Relaxed structures: Si3N4

Hydrostatic pressure was applied to Si3N4. The atoms and the lattice relaxed at each pressure.

Si3N4 (P63/m), at 4 GPa, relaxed in PBEsol (VASP):
{"group": "P6_3/m", "cell": {"a": 7.585, "c": 2.897}, "sites": [["N", "2d", "1/3", "2/3", 0.75], ["N", "6h", 0.0286, 0.3297, 0.25], ["Si", "6h", 0.1729, 0.4064, 0.75]]}

Si3N4 (P63/m), at 8 GPa, relaxed in PBEsol (VASP):
{"group": "P6_3/m", "cell": {"a": 7.545, "c": 2.884}, "sites": [["N", "2d", "1/3", "2/3", 0.75], ["N", "6h", 0.0277, 0.3295, 0.25], ["Si", "6h", 0.172, 0.4065, 0.75]]}

Si3N4 (P63/m), at 16 GPa, relaxed in PBEsol (VASP):
{"group": "P6_3/m", "cell": {"a": 7.472, "c": 2.859}, "sites": [["N", "2d", "1/3", "2/3", 0.75], ["N", "6h", 0.0258, 0.329, 0.25], ["Si", "6h", 0.17, 0.4066, 0.75]]}
